Relaxed structures: MoNbN2

In MoNbN2, every Nb atom was replaced by Ti, V or Ta. Each began in the structure of MoNbN2, and the atoms and the lattice relaxed within its symmetry.

MoVN2 (P-6m2), relaxed in PBE (VASP):
{"group": "P-6m2", "cell": {"a": 2.858, "c": 5.31}, "sites": [["Mo", "1c", "1/3", "2/3", 0], ["N", "2i", "2/3", "1/3", 0.2565], ["V", "1b", 0, 0, 0.5]]}

MoTaN2 (P-6m2), relaxed in PBE (VASP):
{"group": "P-6m2", "cell": {"a": 2.958, "c": 5.534}, "sites": [["Mo", "1c", "1/3", "2/3", 0], ["N", "2i", "2/3", "1/3", 0.2486], ["Ta", "1b", 0, 0, 0.5]]}

MoVN2 (P-6m2), held on the lattice of MoNbN2, relaxed in PBE (VASP):
{"group": "P-6m2", "cell": {"a": 2.958, "c": 5.505}, "sites": [["Mo", "1c", "1/3", "2/3", 0], ["N", "2i", "2/3", "1/3", 0.2529], ["V", "1b", 0, 0, 0.5]]}
